Relaxed structures: Y2GaVO7

A uniaxial stress strained Y2GaVO7 along [010]. Positive strain is tensile. Indices refer to the conventional cell of the ordered crystal (Cm). The atoms and the rest of the lattice relaxed, so that the only stress is the imposed one.

Y2GaVO7 (Cm), -0.75% uniaxial strain along [010], relaxed in PBEsol (VASP):
{"group": "Cm", "cell": {"a": 6.892, "b": 9.172, "c": 5.066, "beta": 101.96}, "sites": [["Ga", "2a", 0.2428, 0, 0.4045], ["O", "2a", 0.1017, 0.5, 0.2822], ["O", "2a", 0.4139, 0, 0.733], ["O", "2a", 0.4928, 0.5, 0.5145], ["O", "4b", 0.2367, 0.1666, 0.2034], ["O", "4b", 0.2611, 0.344, 0.7816], ["V", "2a", 0.2679, 0.5, 0.5922], ["Y", "4b", 0.4926, 0.1919, 0.0019]]}

Y2GaVO7 (Cm), -1.5% uniaxial strain along [010], relaxed in PBEsol (VASP):
{"group": "Cm", "cell": {"a": 6.91, "b": 9.102, "c": 5.076, "beta": 101.76}, "sites": [["Ga", "2a", 0.2436, 0, 0.4068], ["O", "2a", 0.102, 0.5, 0.2818], ["O", "2a", 0.413, 0, 0.7341], ["O", "2a", 0.4927, 0.5, 0.5135], ["O", "4b", 0.2378, 0.1673, 0.2047], ["O", "4b", 0.2601, 0.3434, 0.7799], ["V", "2a", 0.2679, 0.5, 0.5901], ["Y", "4b", 0.4926, 0.1929, 0.0022]]}

Y2GaVO7 (Cm), -2.25% uniaxial strain along [010], relaxed in PBEsol (VASP):
{"group": "Cm", "cell": {"a": 6.928, "b": 9.033, "c": 5.085, "beta": 101.55}, "sites": [["Ga", "2a", 0.2443, 0, 0.409], ["O", "2a", 0.1023, 0.5, 0.2814], ["O", "2a", 0.4122, 0, 0.7352], ["O", "2a", 0.4927, 0.5, 0.5127], ["O", "4b", 0.2388, 0.168, 0.206], ["O", "4b", 0.259, 0.3428, 0.7783], ["V", "2a", 0.2677, 0.5, 0.5881], ["Y", "4b", 0.4926, 0.1939, 0.0025]]}

Y2GaVO7 (Cm), -2.25% uniaxial strain along [010], other dimensions held, relaxed in PBEsol (VASP):
{"group": "Cm", "cell": {"a": 6.877, "b": 9.033, "c": 5.054, "beta": 102.17}, "sites": [["Ga", "2a", 0.2433, 0, 0.4073], ["O", "2a", 0.1016, 0.5, 0.2797], ["O", "2a", 0.4149, 0, 0.7343], ["O", "2a", 0.4937, 0.5, 0.5165], ["O", "4b", 0.2393, 0.1682, 0.2067], ["O", "4b", 0.2578, 0.342, 0.7779], ["V", "2a", 0.267, 0.5, 0.5899], ["Y", "4b", 0.4926, 0.1937, 0.0016]]}
